Crystal record: Si4GeSn3 (Amm2)

The starting structure is that of Si (Fd-3m), with 1/8 of the Si replaced by Ge and 3/8 of the Si replaced by Sn in one ordered arrangement.

The geometry is from r2SCAN (our DFT code, 500 eV cutoff) under symmetry constraints. Values from the hybrid HISS+SOC (our DFT code), PBEsol (our DFT code) and the machine-learned potential MACE-MPA-0 follow a separate relaxation.

Computing times, on virtual CPUs of a shared AMD EPYC server
Method | k-points | One run
r2SCAN (our DFT code) | 9×5×5 | 81 s on 1 CPU
PBEsol (our DFT code) | 9×5×5 | 52 s on 1 CPU
HLE17 (VASP) | 9×5×5 | not given
r2SCAN+rVV10 (our DFT code) | 9×5×5 | 34 s on 1 CPU
HSE06 (our DFT code) | 9×5×5 | 50 s on 6 CPUs
HISS+SOC (our DFT code) | 9×5×5 | 2.7 min on 16 CPUs
MACE-MPA-0 | n/a | under 1 s on 1 CPU
One run is the wall time to compute the 8-atom cell from scratch, at fixed geometry with those k-points, plus any analysis of its bands, orbitals and charges, which differs between methods.

The hardness isn't simulated, but is estimated as 0.151 times the shear modulus, by Teter's empirical rule. In tests on known covalent crystals, that was typically within 20% of the measured hardness, and at times 50% off. It leaves out the hardening of real samples by alloying, dopants and other defects. HISS is a doubly range-separated hybrid on PBE, with exact exchange only at middle range.

The crystal is orthorhombic (Amm2). Its primitive cell in extended XYZ format, in Å:
8
Lattice="4.1747 0 0 0 4.125 5.9395 0 -4.125 5.9395" pbc="T T T"
Si 0 0 2.958
Si 0 -2.064 7.555
Si 0 2.064 7.555
Si 0 0 8.77
Ge 2.087 0 4.32
Sn 2.087 -2 6.026
Sn 2.087 2 6.026
Sn 2.087 0 10.245

Property | Method and value
Band gap (eV) | r2SCAN gives 0.00, HISS+SOC gives 0.37, PBEsol gives 0.00
Formation energy (eV/atom) | r2SCAN gives 0.146, PBEsol gives 0.132, MACE-MPA-0 gives 0.128
Volume per atom (Å³) | r2SCAN gives 25.57, HISS+SOC gives 25.07, PBEsol gives 25.34, MACE-MPA-0 gives 25.93
Bulk modulus (GPa) | PBEsol gives 64, MACE-MPA-0 gives 61
Vickers hardness estimate (GPa) | PBEsol gives 5.5, MACE-MPA-0 gives 3.4
Harmonic-mean electron mass (m_e) | HISS+SOC gives 0.108

It has no band gap in r2SCAN.

At 0 K, r2SCAN finds no imaginary vibration at the zone centre. In r2SCAN it is unstable against its elements.